Relaxed structures: Na4Fe3ZnAs4

A uniaxial stress strained Na4Fe3ZnAs4 along [100]. Positive strain is tensile. Indices refer to the conventional cell of the ordered crystal (Pmm2). On the tetragonal axes of the simpler crystal in which Fe and Zn aren't told apart, [100] is of the type <100>. The atoms and the rest of the lattice relaxed, so that the only stress is the imposed one.

Na4Fe3ZnAs4 (Pmm2), -0.5% uniaxial strain along [100], spin-polarized, relaxed in PBE (VASP):
{"group": "Pmm2", "cell": {"a": 3.92, "b": 7.94, "c": 7.314}, "sites": [["As", "1a", 0, 0, 0.7876], ["As", "1b", 0, 0.5, 0.7907], ["As", "2h", 0.5, 0.2401, 0.2102], ["Fe", "1c", 0.5, 0, 0.999], ["Fe", "2g", 0, 0.2341, 0.9986], ["Na", "1a", 0, 0, 0.3589], ["Na", "1b", 0, 0.5, 0.3513], ["Na", "2h", 0.5, 0.2495, 0.6454], ["Zn", "1d", 0.5, 0.5, 0.0041]]}

Na4Fe3ZnAs4 (Pmm2), +0.5% uniaxial strain along [100], spin-polarized, relaxed in PBE (VASP):
{"group": "Pmm2", "cell": {"a": 3.959, "b": 7.924, "c": 7.281}, "sites": [["As", "1a", 0, 0, 0.7873], ["As", "1b", 0, 0.5, 0.7909], ["As", "2h", 0.5, 0.2397, 0.2098], ["Fe", "1c", 0.5, 0, 0.9973], ["Fe", "2g", 0, 0.2336, 0.0001], ["Na", "1a", 0, 0, 0.3586], ["Na", "1b", 0, 0.5, 0.3505], ["Na", "2h", 0.5, 0.2498, 0.6462], ["Zn", "1d", 0.5, 0.5, 0.0033]]}

Na4Fe3ZnAs4 (Pmm2), +1% uniaxial strain along [100], spin-polarized, relaxed in PBE (VASP):
{"group": "Pmm2", "cell": {"a": 3.979, "b": 7.916, "c": 7.265}, "sites": [["As", "1a", 0, 0, 0.7873], ["As", "1b", 0, 0.5, 0.791], ["As", "2h", 0.5, 0.2395, 0.2095], ["Fe", "1c", 0.5, 0, 0.9966], ["Fe", "2g", 0, 0.2334, 0.0008], ["Na", "1a", 0, 0, 0.3585], ["Na", "1b", 0, 0.5, 0.3502], ["Na", "2h", 0.5, 0.2499, 0.6465], ["Zn", "1d", 0.5, 0.5, 0.0028]]}

Na4Fe3ZnAs4 (Pmm2), +1% uniaxial strain along [100], other dimensions held, spin-polarized, relaxed in PBE (VASP):
{"group": "Pmm2", "cell": {"a": 3.979, "b": 7.932, "c": 7.297}, "sites": [["As", "1a", 0, 0, 0.7877], ["As", "1b", 0, 0.5, 0.7919], ["As", "2h", 0.5, 0.2396, 0.2089], ["Fe", "1c", 0.5, 0, 0.9969], ["Fe", "2g", 0, 0.2332, 0.0006], ["Na", "1a", 0, 0, 0.3581], ["Na", "1b", 0, 0.5, 0.3498], ["Na", "2h", 0.5, 0.2498, 0.6469], ["Zn", "1d", 0.5, 0.5, 0.0029]]}
